Au3BiS4 (I-42m)

Au3BiS4 was built from Ag3AsS4 (I-42m) by replacing As by Bi, then replacing Ag by Au.

We optimised the atoms and lattice with plane-wave r2SCAN in our DFT code, keeping the symmetry. For comparison we relaxed it with the hybrid HSE06 (our DFT code) and PBEsol (our DFT code).

Computing times, on virtual CPUs of a shared AMD EPYC server
Method | k-points | One run
r2SCAN (our DFT code) | 9×9×9 | 2.5 min on 1 CPU
PBEsol (our DFT code) | 9×9×9 | 67 s on 1 CPU
mBEEF (VASP) | 9×9×9 | not given
r2SCAN+SOC (our DFT code) | 9×9×9 | 2.9 min on 2 CPUs
HISS (our DFT code) | 9×9×9 | 94 s on 16 CPUs
HSE06 (our DFT code) | 9×9×9 | 2.2 min on 16 CPUs
One run is the wall time to compute the 8-atom cell from scratch, at fixed geometry with those k-points, plus any analysis of its bands, orbitals and charges, which differs between methods.

A machine-learned potential finds that this structure, once disturbed, distorts and gains at least 85 meV per atom. The formation energy's elemental references include the S8 molecule. HSE06 tends to make a metal's bands too wide and its moments too large, so a GGA is often nearer to measurement. The density of states is a broadened average over interpolated bands, and can be 20% or more from the value at the Fermi level itself.

The crystal is tetragonal (I-42m). Its primitive cell in extended XYZ format, in Å:
8
Lattice="-2.9109 2.9109 5.7408 2.9109 -2.9109 5.7408 2.9109 2.9109 -5.7408" pbc="T T T"
S 1.555 -1.555 4.21
S 1.356 1.356 1.531
S -1.555 1.555 4.21
S 1.555 1.555 7.272
Bi 0 0 5.741
Au 0 0 0
Au 2.911 0 2.87
Au 0 2.911 2.87

Property | Method and value
Formation energy (eV/atom) | r2SCAN gives 0.046, HSE06 gives 0.129, PBEsol gives 0.047
Volume per atom (Å³) | r2SCAN gives 24.32, HSE06 gives 24.27, PBEsol gives 23.65
Bulk modulus (GPa) | PBEsol gives 77
Density of states at E_F (states/eV per atom) | r2SCAN gives 0.62, HSE06 gives 0.42, PBEsol gives 0.61
Shear modulus (GPa) | PBEsol gives 9
Debye temperature from elasticity (K) | PBEsol gives 125

It has no band gap in r2SCAN, and the states at the Fermi level are mainly S p and Au d. It has none in HISS or HSE06 either. The machine-learned potential PET-MAD-S 1.6 has no result, as it relaxes the crystal to another structure.

At 0 K, r2SCAN finds no imaginary vibration at the zone centre, though the hybrid HISS in our DFT code finds a vibration that is very soft or unstable. In r2SCAN it is unstable against its elements.